Crystal record: W3ReS2Se6 (P3m1)

The starting structure is that of WSe2 (P6_3/mmc), with 1/4 of the Se replaced by S and 1/4 of the W replaced by Re in one ordered arrangement.

Method
The geometry is from PBE+D3(BJ) (our DFT code, 420 eV cutoff) under symmetry constraints.

Computing times, on virtual CPUs of a shared Intel Xeon (Granite Rapids) server
Method | k-points | One run
PBE+D3(BJ) (our DFT code) | 12×12×2 | 3.8 min on 1 CPU
rSCAN (VASP) | 12×12×2 | not given
One run is the wall time to compute the 12-atom cell from scratch, at fixed geometry with those k-points, plus any analysis of its bands, orbitals and charges, which differs between methods.

A machine-learned potential finds that this structure, once disturbed, distorts and gains at least 13 meV per atom. The density of states is a broadened average over interpolated bands, and can be 20% or more from the value at the Fermi level itself. The formation energy's elemental references include the S8 molecule.

Structure
data_W3ReS2Se6
_symmetry_space_group_name_H-M 'P3m1'
_symmetry_Int_Tables_number 156
_cell_length_a 3.231
_cell_length_b 3.231
_cell_length_c 25.247
_cell_angle_alpha 90
_cell_angle_beta 90
_cell_angle_gamma 120
loop_
_atom_site_label
_atom_site_fract_x
_atom_site_fract_y
_atom_site_fract_z
S1 0.3333 0.6667 0.1892
S2 0.3333 0.6667 0.6899
Se1 0 0 0.4413
Se2 0 0 0.3064
Se3 0.3333 0.6667 0.0604
Se4 0 0 0.9411
Se5 0 0 0.806
Se6 0.3333 0.6667 0.5611
W1 0.3333 0.6667 0.3739
W2 0 0 0.1284
W3 0 0 0.629
Re1 0.3333 0.6667 0.8733

Properties
Property | PBE+D3(BJ)
Formation energy (eV/atom) | −0.536
Volume per atom (Å³) | 19.02
Density of states within 0.4 eV of E_F (states/eV per atom) | 0.24

It has no band gap in PBE+D3(BJ), and the states at the Fermi level are mainly Re d and Se p.